Relaxed structures: Mg3ZnAl3

Films of Mg3ZnAl3 were cut with (0001), (10-10) or (10-11) faces. Each has the bulk's composition, and bare surfaces. Indices refer to the conventional cell of the ordered crystal (P63/m). The in-plane lattice was held at the bulk's, and all atoms relaxed.

The (0001) surface of Mg3ZnAl3 (P63/m), 11.7 Å film, relaxed in r2SCAN:
35
Lattice="7.8691 0 0 -3.9346 6.8149 0 0 0 22.3952" pbc="T T F"
Mg -1.156 3.189 6.304
Mg 1.751 4.219 6.304
Mg -0.594 6.222 6.304
Al 6.215 0.351 6.531
Al 1.131 1.257 6.531
Al 4.458 5.207 6.531
Zn 3.935 2.272 6.585
Al -0.493 1.601 8.824
Zn 0 4.543 8.788
Al 2.794 5.588 8.824
Al -2.301 6.441 8.824
Mg 4.518 0.627 8.851
Mg 2.219 2.588 8.851
Mg 5.067 3.599 8.851
Al 6.258 0.388 11.198
Al 1.141 1.201 11.198
Zn 3.935 2.272 11.198
Mg -1.046 3.192 11.198
Mg 1.693 4.313 11.198
Al 4.404 5.226 11.198
Mg -0.647 6.125 11.198
Mg 4.518 0.627 13.544
Mg 2.219 2.588 13.544
Mg 5.067 3.599 13.544
Al -0.493 1.601 13.571
Zn 0 4.543 13.607
Al 2.794 5.588 13.571
Al -2.301 6.441 13.571
Zn 3.935 2.272 15.81
Al 6.215 0.351 15.865
Al 1.131 1.257 15.865
Al 4.458 5.207 15.865
Mg -1.156 3.189 16.091
Mg 1.751 4.219 16.091
Mg -0.594 6.222 16.091

The (0001) surface of Mg3ZnAl3 (P63/m), 11.7 Å film, relaxed in PBEsol:
35
Lattice="7.873 0 0 -3.9365 6.8182 0 0 0 22.3952" pbc="T T F"
Mg -1.165 3.199 6.279
Mg 1.748 4.21 6.279
Mg -0.583 6.227 6.279
Al 6.217 0.356 6.528
Al 1.136 1.256 6.528
Al 4.456 5.206 6.528
Zn 3.936 2.273 6.575
Mg 4.509 0.625 8.842
Al -0.494 1.616 8.822
Mg 2.223 2.601 8.842
Mg 5.077 3.592 8.842
Zn 0 4.545 8.78
Al 2.784 5.582 8.822
Al -2.29 6.438 8.822
Al 6.254 0.389 11.198
Al 1.146 1.207 11.198
Zn 3.936 2.273 11.198
Mg -1.058 3.205 11.198
Mg 1.69 4.299 11.198
Al 4.409 5.222 11.198
Mg -0.632 6.132 11.198
Mg 4.509 0.625 13.553
Al -0.494 1.616 13.573
Mg 2.223 2.601 13.553
Mg 5.077 3.592 13.553
Zn 0 4.545 13.616
Al 2.784 5.582 13.573
Al -2.29 6.438 13.573
Zn 3.936 2.273 15.82
Al 6.217 0.356 15.867
Al 1.136 1.256 15.867
Al 4.456 5.206 15.867
Mg -1.165 3.199 16.117
Mg 1.748 4.21 16.117
Mg -0.583 6.227 16.117

The (10-10) surface of Mg3ZnAl3 (P63/m), 13.7 Å film, relaxed in r2SCAN:
28
Lattice="7.8691 0 0 0 4.7232 0 0 0 25.9516" pbc="T T F"
Mg 4.507 3.542 6.643
Al 6.095 1.181 6.681
Al 0.909 1.181 7.382
Al 7.244 3.542 7.751
Zn 3.676 1.181 8.118
Mg 2.088 3.542 8.548
Mg 6.673 1.181 9.49
Mg 4.842 3.542 9.695
Mg 1.725 1.181 10.398
Zn 7.822 3.542 10.727
Al 4.425 1.181 11.468
Al 2.797 3.542 11.76
Mg 7.271 1.181 12.36
Al 5.555 3.542 12.612
Al 2.314 1.181 13.339
Mg 0.598 3.542 13.592
Al 5.073 1.181 14.192
Al 3.444 3.542 14.484
Zn 0.047 1.181 15.225
Mg 6.144 3.542 15.554
Mg 3.027 1.181 16.257
Mg 1.196 3.542 16.462
Mg 5.781 1.181 17.404
Zn 4.193 3.542 17.833
Al 0.625 1.181 18.2
Al 6.96 3.542 18.569
Mg 3.362 1.181 19.309
Al 1.775 3.542 19.27

The (10-10) surface of Mg3ZnAl3 (P63/m), 13.7 Å film, relaxed in PBEsol:
28
Lattice="7.873 0 0 0 4.7333 0 0 0 25.9516" pbc="T T F"
Mg 4.467 3.55 6.614
Al 6.068 1.183 6.691
Al 0.911 1.183 7.374
Al 7.23 3.55 7.741
Zn 3.679 1.183 8.144
Mg 2.086 3.55 8.545
Mg 6.675 1.183 9.494
Mg 4.847 3.55 9.678
Mg 1.727 1.183 10.385
Zn 7.842 3.55 10.723
Al 4.432 1.183 11.457
Al 2.795 3.55 11.754
Mg 7.284 1.183 12.357
Al 5.56 3.55 12.609
Al 2.313 1.183 13.342
Mg 0.589 3.55 13.595
Al 5.078 1.183 14.198
Al 3.441 3.55 14.495
Zn 0.031 1.183 15.229
Mg 6.146 3.55 15.567
Mg 3.026 1.183 16.274
Mg 1.198 3.55 16.458
Mg 5.787 1.183 17.407
Zn 4.194 3.55 17.808
Al 0.643 1.183 18.211
Al 6.962 3.55 18.578
Mg 3.406 1.183 19.338
Al 1.805 3.55 19.261

The (10-11) surface of Mg3ZnAl3 (P63/m), 7.7 Å film, relaxed in r2SCAN:
28
Lattice="9.1777 0.0112 0 -3.3822 7.1052 0 0 0 20.1882" pbc="T T F"
Al -1.488 6.853 6.6
Zn 4.983 2.309 6.832
Mg 3.415 4.609 7.004
Al 0.23 1.75 7.145
Mg 7.26 4.027 7.108
Mg 1.212 6.756 7.395
Al 5.498 6.318 8.137
Al 2.742 1.834 8.243
Mg 6.939 1.28 8.529
Mg 0.83 4.074 8.689
Mg 5.026 3.556 9.244
Al -1.207 6.207 9.316
Zn 2.933 5.797 9.788
Al 0.389 1.469 9.952
Al 4.406 0.814 10.236
Zn -1.52 3.59 10.4
Al 2.619 3.181 10.872
Mg 5.564 5.843 10.944
Mg 0.583 5.313 11.5
Mg 7.034 1.014 11.66
Al 2.053 0.448 11.945
Al 5.092 3.081 12.051
Mg 0.201 2.632 12.793
Al 4.565 0.533 13.043
Mg 3.33 5.372 13.08
Mg -2.002 4.779 13.184
Zn 5.607 7.09 13.356
Al 2.901 2.534 13.588

The (10-11) surface of Mg3ZnAl3 (P63/m), 7.7 Å film, relaxed in PBEsol:
28
Lattice="9.1862 0.0131 0 -3.3839 7.1087 0 0 0 20.1882" pbc="T T F"
Al -1.48 6.857 6.604
Zn 4.999 2.314 6.829
Mg 3.415 4.606 6.991
Al 0.227 1.751 7.147
Mg -1.905 4.002 7.104
Mg 1.232 6.755 7.337
Al 5.503 6.305 8.119
Al 2.752 1.84 8.247
Mg 6.941 1.266 8.524
Mg 0.834 4.098 8.674
Mg 5.044 3.556 9.248
Al -1.205 6.202 9.319
Zn 2.929 5.803 9.803
Al 0.385 1.497 9.963
Al 4.415 0.787 10.226
Zn -1.514 3.591 10.385
Al 2.62 3.192 10.869
Mg 5.558 5.85 10.94
Mg 0.582 5.295 11.514
Mg 7.045 1.032 11.664
Al 2.048 0.445 11.941
Al 5.099 3.101 12.069
Mg 0.184 2.638 12.851
Al 4.572 0.534 13.041
Mg 3.32 5.391 13.085
Mg -1.999 4.787 13.197
Zn 5.603 7.093 13.359
Al 2.896 2.536 13.584
